Relaxed structures: Sr12Ag2MgIn

In Sr12Ag2MgIn, every Mg atom was replaced by Al, Ga or Tl. Each began in the structure of Sr12Ag2MgIn, and the atoms and the lattice relaxed within its symmetry.

Sr12Ag2MgIn (Cmmm), relaxed in PBEsol (VASP):
{"group": "Cmmm", "cell": {"a": 8.018, "b": 20.515, "c": 8.038}, "sites": [["Ag", "2a", 0, 0, 0], ["Ag", "2c", 0, 0.5, 0.5], ["In", "2d", 0, 0, 0.5], ["Mg", "2b", 0, 0.5, 0], ["Sr", "4i", 0, 0.2529, 0], ["Sr", "4j", 0, 0.2488, 0.5], ["Sr", "16r", 0.2462, 0.0933, 0.2535]]}

Sr12Ag2AlIn (Cmmm), relaxed in PBEsol (VASP):
{"group": "Cmmm", "cell": {"a": 7.954, "b": 20.567, "c": 7.952}, "sites": [["Ag", "2a", 0, 0, 0], ["Ag", "2c", 0, 0.5, 0.5], ["Al", "2b", 0, 0.5, 0], ["In", "2d", 0, 0, 0.5], ["Sr", "4i", 0, 0.252, 0], ["Sr", "4j", 0, 0.2468, 0.5], ["Sr", "16r", 0.2479, 0.4087, 0.2482]]}

Sr12Ag2InGa (Cmmm), relaxed in PBEsol (VASP):
{"group": "Cmmm", "cell": {"a": 7.931, "b": 20.518, "c": 7.928}, "sites": [["Ag", "2a", 0, 0, 0], ["Ag", "2c", 0, 0.5, 0.5], ["Ga", "2b", 0, 0.5, 0], ["In", "2d", 0, 0, 0.5], ["Sr", "4i", 0, 0.2507, 0], ["Sr", "4j", 0, 0.2462, 0.5], ["Sr", "16r", 0.2455, 0.4094, 0.2462]]}

Sr12Ag2TlIn (Cmmm), relaxed in PBEsol (VASP):
{"group": "Cmmm", "cell": {"a": 7.99, "b": 20.59, "c": 7.992}, "sites": [["Ag", "2a", 0, 0, 0], ["Ag", "2c", 0, 0.5, 0.5], ["In", "2d", 0, 0, 0.5], ["Sr", "4i", 0, 0.2519, 0], ["Sr", "4j", 0, 0.2476, 0.5], ["Sr", "16r", 0.2499, 0.4082, 0.25], ["Tl", "2b", 0, 0.5, 0]]}
